Relaxed structures: Hf4CuGaC2

One point defect at a time was put into Hf4CuGaC2: Hf vacancy (site 1 of 2); Ga-on-Hf antisite (site 2 of 2). The perfect cell has 32 atoms. Its lattice was held, and the atoms relaxed.

Hf4CuGaC2 (P-6m2), relaxed in PBEsol:
{"group": "P-6m2", "cell": {"a": 3.237, "c": 13.624}, "sites": [["C", "2i", "2/3", "1/3", 0.2454], ["Cu", "1a", 0, 0, 0], ["Ga", "1d", "1/3", "2/3", 0.5], ["Hf", "2g", 0, 0, 0.3359], ["Hf", "2h", "1/3", "2/3", 0.1496]]}

Hf4CuGaC2 (P-6m2), relaxed in r2SCAN+SOC:
{"group": "P-6m2", "cell": {"a": 3.264, "c": 13.635}, "sites": [["C", "2i", "2/3", "1/3", 0.2459], ["Cu", "1a", 0, 0, 0], ["Ga", "1d", "1/3", "2/3", 0.5], ["Hf", "2g", 0, 0, 0.3361], ["Hf", "2h", "1/3", "2/3", 0.1492]]}

A neutral Hf vacancy (site 1 of 2) in Hf4CuGaC2 (P-6m2), 32-atom cell, relaxed in r2SCAN:
{"group": "P3m1", "cell": {"a": 6.534, "c": 13.642}, "sites": [["C", "1b", "1/3", "2/3", 0.2532], ["C", "1b", "1/3", "2/3", 0.7511], ["C", "3d", 0.3364, 0.1682, 0.7566], ["C", "3d", 0.3523, 0.1762, 0.2386], ["Cu", "1a", 0, 0, 0.0047], ["Cu", "3d", 0.0545, 0.5273, 0.0017], ["Ga", "1c", "2/3", "1/3", 0.4993], ["Ga", "3d", 0.1463, 0.2926, 0.4958], ["Hf", "1a", 0, 0, 0.6673], ["Hf", "1c", "2/3", "1/3", 0.1398], ["Hf", "1c", "2/3", "1/3", 0.8568], ["Hf", "3d", 0.1615, 0.3229, 0.1569], ["Hf", "3d", 0.1675, 0.3349, 0.8496], ["Hf", "3d", 0.5012, 0.0023, 0.6626], ["Hf", "3d", 0.5034, 0.0069, 0.3354]]}

A neutral Hf vacancy (site 1 of 2) in Hf4CuGaC2 (P-6m2), 32-atom cell, relaxed in PBEsol:
{"group": "P3m1", "cell": {"a": 6.475, "c": 13.624}, "sites": [["C", "1b", "1/3", "2/3", 0.2511], ["C", "1b", "1/3", "2/3", 0.7528], ["C", "3d", 0.3363, 0.1682, 0.757], ["C", "3d", 0.351, 0.1755, 0.2386], ["Cu", "1a", 0, 0, 0.0037], ["Cu", "3d", 0.0518, 0.5259, 0.0017], ["Ga", "1c", "2/3", "1/3", 0.4995], ["Ga", "3d", 0.1511, 0.3021, 0.4965], ["Hf", "1a", 0, 0, 0.6673], ["Hf", "1c", "2/3", "1/3", 0.1391], ["Hf", "1c", "2/3", "1/3", 0.8566], ["Hf", "3d", 0.1622, 0.3245, 0.1567], ["Hf", "3d", 0.167, 0.334, 0.8494], ["Hf", "3d", 0.5012, 0.0023, 0.6635], ["Hf", "3d", 0.5035, 0.0071, 0.3345]]}

A neutral Hf vacancy (site 1 of 2) in Hf4CuGaC2 (P-6m2), 32-atom cell, relaxed in r2SCAN+SOC:
{"group": "P3m1", "cell": {"a": 6.528, "c": 13.635}, "sites": [["C", "1b", "1/3", "2/3", 0.2531], ["C", "1b", "1/3", "2/3", 0.7512], ["C", "3d", 0.3364, 0.1682, 0.7566], ["C", "3d", 0.3523, 0.1761, 0.2385], ["Cu", "1a", 0, 0, 0.0046], ["Cu", "3d", 0.0537, 0.5269, 0.0017], ["Ga", "1c", "2/3", "1/3", 0.4994], ["Ga", "3d", 0.1467, 0.2933, 0.4959], ["Hf", "1a", 0, 0, 0.6674], ["Hf", "1c", "2/3", "1/3", 0.1398], ["Hf", "1c", "2/3", "1/3", 0.8566], ["Hf", "3d", 0.1615, 0.323, 0.1568], ["Hf", "3d", 0.1675, 0.3349, 0.8497], ["Hf", "3d", 0.5011, 0.0023, 0.6627], ["Hf", "3d", 0.5034, 0.0069, 0.3354]]}

A neutral Ga-on-Hf antisite (site 2 of 2) in Hf4CuGaC2 (P-6m2), 32-atom cell, relaxed in r2SCAN:
{"group": "P3m1", "cell": {"a": 6.534, "c": 13.642}, "sites": [["C", "1c", "2/3", "1/3", 0.2398], ["C", "1c", "2/3", "1/3", 0.7601], ["C", "3d", 0.1681, 0.3363, 0.7542], ["C", "3d", 0.1707, 0.3413, 0.2453], ["Cu", "1b", "1/3", "2/3", 0.0002], ["Cu", "3d", 0.2662, 0.1331, 0.0055], ["Ga", "1a", 0, 0, 0.1622], ["Ga", "1a", 0, 0, 0.4985], ["Ga", "3d", 0.5045, 0.0089, 0.4988], ["Hf", "1a", 0, 0, 0.8416], ["Hf", "1b", "1/3", "2/3", 0.3368], ["Hf", "1b", "1/3", "2/3", 0.6633], ["Hf", "3d", 0.0014, 0.5007, 0.8537], ["Hf", "3d", 0.0031, 0.5016, 0.1451], ["Hf", "3d", 0.3326, 0.1663, 0.3316], ["Hf", "3d", 0.3361, 0.1681, 0.6648]]}

A neutral Ga-on-Hf antisite (site 2 of 2) in Hf4CuGaC2 (P-6m2), 32-atom cell, relaxed in PBEsol:
{"group": "P3m1", "cell": {"a": 6.475, "c": 13.624}, "sites": [["C", "1c", "2/3", "1/3", 0.2396], ["C", "1c", "2/3", "1/3", 0.7599], ["C", "3d", 0.1682, 0.3365, 0.7547], ["C", "3d", 0.1706, 0.3412, 0.2445], ["Cu", "1b", "1/3", "2/3", 0], ["Cu", "3d", 0.2661, 0.1331, 0.0055], ["Ga", "1a", 0, 0, 0.1632], ["Ga", "1a", 0, 0, 0.4985], ["Ga", "3d", 0.5031, 0.0062, 0.4988], ["Hf", "1a", 0, 0, 0.8414], ["Hf", "1b", "1/3", "2/3", 0.3361], ["Hf", "1b", "1/3", "2/3", 0.6638], ["Hf", "3d", 0.0008, 0.5004, 0.8533], ["Hf", "3d", 0.0023, 0.5012, 0.1457], ["Hf", "3d", 0.3329, 0.1665, 0.3316], ["Hf", "3d", 0.3358, 0.1679, 0.665]]}

A neutral Ga-on-Hf antisite (site 2 of 2) in Hf4CuGaC2 (P-6m2), 32-atom cell, relaxed in r2SCAN+SOC:
{"group": "P3m1", "cell": {"a": 6.528, "c": 13.635}, "sites": [["C", "1c", "2/3", "1/3", 0.2398], ["C", "1c", "2/3", "1/3", 0.7602], ["C", "3d", 0.1681, 0.3363, 0.7543], ["C", "3d", 0.1707, 0.3413, 0.2452], ["Cu", "1b", "1/3", "2/3", 0.0002], ["Cu", "3d", 0.2665, 0.1333, 0.0054], ["Ga", "1a", 0, 0, 0.1622], ["Ga", "1a", 0, 0, 0.4985], ["Ga", "3d", 0.5045, 0.009, 0.4988], ["Hf", "1a", 0, 0, 0.8417], ["Hf", "1b", "1/3", "2/3", 0.3368], ["Hf", "1b", "1/3", "2/3", 0.6633], ["Hf", "3d", 0.0014, 0.5007, 0.8537], ["Hf", "3d", 0.003, 0.5015, 0.1452], ["Hf", "3d", 0.3326, 0.1663, 0.3316], ["Hf", "3d", 0.3362, 0.1681, 0.6648]]}
